Relaxed structures: MgZn5SSe5

One point defect at a time was put into MgZn5SSe5: Se vacancy (site 1 of 5); Se vacancy (site 5 of 5). The perfect cell has 36 atoms. Its lattice was held, and the atoms relaxed.

MgZn5SSe5 (Cm), relaxed in r2SCAN+D3(BJ)-ATM:
{"group": "Cm", "cell": {"a": 17.377, "b": 3.987, "c": 7.998, "beta": 103.24}, "sites": [["Mg", "2a", 0.4974, 0.5, 0.9895], ["S", "2a", 0.4138, 0.5, 0.6993], ["Se", "2a", 0.0811, 0.5, 0.5449], ["Se", "2a", 0.0888, 0.5, 0.0414], ["Se", "2a", 0.249, 0, 0.3798], ["Se", "2a", 0.2541, 0, 0.8722], ["Se", "2a", 0.4142, 0.5, 0.2141], ["Zn", "2a", 0.1656, 0.5, 0.338], ["Zn", "2a", 0.1705, 0.5, 0.8307], ["Zn", "2a", 0.3308, 0, 0.1699], ["Zn", "2a", 0.3383, 0, 0.664], ["Zn", "2a", 0.4965, 0.5, 0.5063]]}

A neutral Se vacancy (site 1 of 5) in MgZn5SSe5 (Cm), 36-atom cell, relaxed in r2SCAN:
35
Lattice="1.8373 4.0019 -7.813 8.7234 6.0028 -0.0009 8.7234 -6.0028 -0.0009" pbc="T T T"
Mg 10.446 1.893 -7.761
Mg 10.457 -1.896 -7.717
Mg 10.587 5.994 -7.728
Zn 7.654 0.001 -7.012
Se 5.98 1.938 -6.868
Se 14.7 4.065 -6.833
Se 5.904 6.006 -6.799
Zn 7.277 3.987 -6.519
Zn 15.971 2.019 -6.37
S 11.51 -1.985 -5.484
S 11.505 1.991 -5.526
S 11.512 5.994 -5.445
Zn 4.085 1.985 -5.244
Zn 12.822 3.997 -5.204
Zn 12.792 0.021 -5.149
Se 8.33 -0.007 -4.47
Se 8.304 4.003 -4.261
Se 16.938 2.008 -4.073
Zn 9.688 -2.012 -3.968
Zn 9.709 1.977 -3.982
Zn 9.683 6.038 -3.943
Se 5.071 2.005 -2.985
Se 13.811 0.04 -2.883
Se 13.815 3.959 -2.929
Zn 6.473 -0.016 -2.783
Zn 6.445 4.016 -2.618
Zn 15.199 2.005 -2.082
Se 10.544 -2.031 -1.651
Se 10.601 1.998 -1.69
Se 1.816 0.035 -1.625
Zn 11.947 -0.036 -1.289
Zn 3.26 2.004 -1.32
Zn 11.953 4.037 -1.327
Se 7.244 -0.029 -0.403
Se 7.225 4.029 -0.258

A neutral Se vacancy (site 1 of 5) in MgZn5SSe5 (Cm), 36-atom cell, relaxed in PBEsol:
35
Lattice="1.8281 3.9792 -7.7766 8.6789 5.9688 -0.001 8.6789 -5.9688 -0.001" pbc="T T T"
Mg 10.327 -1.786 -7.68
Mg 10.317 1.788 -7.726
Mg 10.543 5.958 -7.682
Zn 7.631 0.001 -6.92
Se 5.963 1.919 -6.828
Se 14.639 4.051 -6.796
Se 5.872 5.97 -6.768
Zn 7.246 3.969 -6.491
Zn 15.894 2.001 -6.363
S 11.454 -1.973 -5.461
S 11.45 1.98 -5.507
S 11.466 5.96 -5.401
Zn 4.064 1.981 -5.221
Zn 12.753 3.968 -5.189
Zn 12.717 0.018 -5.132
Se 8.295 -0.006 -4.426
Se 8.268 3.979 -4.242
Se 16.875 1.997 -4.078
Zn 9.675 1.972 -3.967
Zn 9.665 -1.993 -3.937
Zn 9.651 5.991 -3.908
Se 5.044 1.997 -2.97
Se 13.737 0.027 -2.873
Se 13.74 3.947 -2.917
Zn 6.444 -0.006 -2.755
Zn 6.424 3.985 -2.602
Zn 15.119 1.992 -2.219
Se 10.56 1.987 -1.686
Se 10.48 -2.019 -1.625
Se 1.796 0.034 -1.598
Zn 11.884 -0.039 -1.273
Zn 3.235 1.992 -1.316
Zn 11.89 4.017 -1.306
Se 7.208 -0.04 -0.398
Se 7.195 4.017 -0.26

A neutral Se vacancy (site 5 of 5) in MgZn5SSe5 (Cm), 36-atom cell, relaxed in r2SCAN:
35
Lattice="1.8373 4.0019 -7.813 8.7234 6.0028 -0.0009 8.7234 -6.0028 -0.0009" pbc="T T T"
Mg 10.573 -2 -7.758
Mg 10.571 1.992 -7.774
Mg 10.626 6.026 -7.748
Zn 15.781 1.427 -6.777
Se 5.962 2.127 -6.783
Se 14.663 3.859 -6.832
Zn 7.15 4.451 -6.678
Zn 7.262 -0.026 -6.513
S 11.487 -2.027 -5.461
S 11.489 2.02 -5.486
S 11.549 6.018 -5.458
Zn 4.106 1.993 -5.168
Zn 12.829 4.024 -5.21
Zn 12.387 0.001 -4.868
Se 16.963 1.919 -4.407
Se 8.297 4.115 -4.367
Se 8.338 -0.029 -4.272
Zn 9.634 2.066 -3.996
Zn 9.669 -2.118 -3.927
Zn 9.776 6.068 -3.875
Se 13.804 -0.013 -2.962
Se 13.803 4.017 -2.964
Se 5.093 2.009 -2.917
Zn 6.483 0.016 -2.662
Zn 15.192 2.018 -2.714
Zn 6.521 3.973 -2.694
Se 10.628 2.031 -1.717
Se 10.689 -2.107 -1.627
Se 2.009 0.116 -1.567
Zn 11.941 -0.016 -1.297
Zn 11.996 4.037 -1.283
Zn 3.608 2.027 -0.887
Se 7.226 -4.008 -0.37
Se 7.237 3.986 -0.354
Se 7.262 0.035 -0.34

A neutral Se vacancy (site 5 of 5) in MgZn5SSe5 (Cm), 36-atom cell, relaxed in PBEsol:
35
Lattice="1.8281 3.9792 -7.7766 8.6789 5.9688 -0.001 8.6789 -5.9688 -0.001" pbc="T T T"
Mg 10.524 -1.99 -7.721
Mg 10.518 1.982 -7.739
Mg 10.572 5.988 -7.708
Se 14.588 3.829 -6.8
Zn 15.698 1.43 -6.733
Se 5.935 2.124 -6.745
Zn 7.083 4.463 -6.657
Zn 7.219 -0.025 -6.48
S 11.436 2.012 -5.454
S 11.435 -2.021 -5.427
S 11.495 5.982 -5.421
Zn 12.761 3.998 -5.183
Zn 4.085 1.98 -5.142
Zn 12.335 0 -4.847
Se 16.875 1.907 -4.398
Se 8.251 4.097 -4.363
Se 8.298 -0.032 -4.253
Zn 9.584 2.056 -3.987
Zn 9.626 -2.107 -3.91
Zn 9.728 6.031 -3.856
Se 13.741 -0.015 -2.941
Se 5.065 1.996 -2.899
Se 13.734 3.995 -2.949
Zn 6.453 0.016 -2.652
Zn 15.116 2.007 -2.708
Zn 6.493 3.947 -2.69
Se 10.577 2.019 -1.72
Se 10.649 -2.111 -1.624
Se 2.012 0.12 -1.564
Zn 11.879 -0.019 -1.297
Zn 11.937 4.01 -1.271
Zn 3.603 2.007 -0.866
Se 7.175 -3.987 -0.373
Se 7.181 3.962 -0.355
Se 7.2 0.035 -0.335

A neutral Se vacancy (site 5 of 5) in MgZn5SSe5 (Cm), 36-atom cell, relaxed in r2SCAN+D3(BJ)-ATM:
35
Lattice="1.8304 3.9868 -7.7855 8.6883 5.9803 -0.0015 8.6883 -5.9803 -0.0015" pbc="T T T"
Mg 10.526 1.988 -7.751
Mg 10.53 -1.996 -7.731
Mg 10.583 5.999 -7.721
Se 5.942 2.125 -6.755
Se 14.607 3.842 -6.811
Zn 15.717 1.434 -6.74
Zn 7.096 4.466 -6.662
Zn 7.232 -0.024 -6.49
S 11.447 2.013 -5.473
S 11.445 -2.022 -5.446
S 11.504 5.993 -5.44
Zn 12.777 4.007 -5.193
Zn 4.091 1.983 -5.147
Zn 12.352 0 -4.868
Se 16.896 1.912 -4.397
Se 8.261 4.103 -4.363
Se 8.308 -0.03 -4.257
Zn 9.595 2.061 -3.99
Zn 9.636 -2.11 -3.913
Zn 9.739 6.042 -3.859
Se 13.753 -0.014 -2.957
Se 13.747 4.002 -2.954
Se 5.066 2 -2.899
Zn 6.459 0.017 -2.651
Zn 15.132 2.011 -2.706
Zn 6.497 3.954 -2.688
Se 10.583 2.022 -1.715
Se 10.649 -2.108 -1.62
Se 2.001 0.116 -1.558
Zn 11.893 -0.018 -1.301
Zn 11.948 4.018 -1.275
Zn 3.6 2.012 -0.858
Se 7.197 -3.994 -0.37
Se 7.205 3.968 -0.352
Se 7.223 0.035 -0.332

A neutral Se vacancy (site 5 of 5) in MgZn5SSe5 (Cm), 36-atom cell, relaxed in HSE06:
35
Lattice="1.8473 4.0238 -7.8537 8.7711 6.0357 -0.0008 8.7711 -6.0357 -0.0008" pbc="T T T"
Mg 10.635 -2.008 -7.801
Mg 10.637 2 -7.815
Mg 10.682 6.067 -7.786
Se 14.743 3.891 -6.867
Zn 15.867 1.458 -6.812
Se 5.988 2.122 -6.827
Zn 7.242 4.369 -6.681
Zn 7.31 -0.031 -6.551
S 11.544 -2.033 -5.498
S 11.546 2.031 -5.521
S 11.605 6.054 -5.495
Zn 4.123 2.009 -5.194
Zn 12.897 4.049 -5.241
Zn 12.466 0.003 -4.907
Se 17.051 1.933 -4.429
Se 8.346 4.132 -4.371
Se 8.379 -0.026 -4.295
Zn 9.714 -2.126 -3.951
Zn 9.69 2.072 -4.01
Zn 9.825 6.109 -3.898
Se 13.873 -0.01 -2.975
Se 13.875 4.04 -2.98
Se 5.116 2.022 -2.934
Zn 6.513 0.018 -2.677
Zn 15.276 2.029 -2.723
Zn 6.547 3.998 -2.695
Se 10.68 2.044 -1.718
Se 10.736 -2.109 -1.639
Se 2.011 0.123 -1.576
Zn 12.001 -0.013 -1.3
Zn 12.051 4.066 -1.299
Zn 3.609 2.052 -0.902
Se 7.28 -4.027 -0.369
Se 7.29 4.014 -0.352
Se 7.326 0.035 -0.348
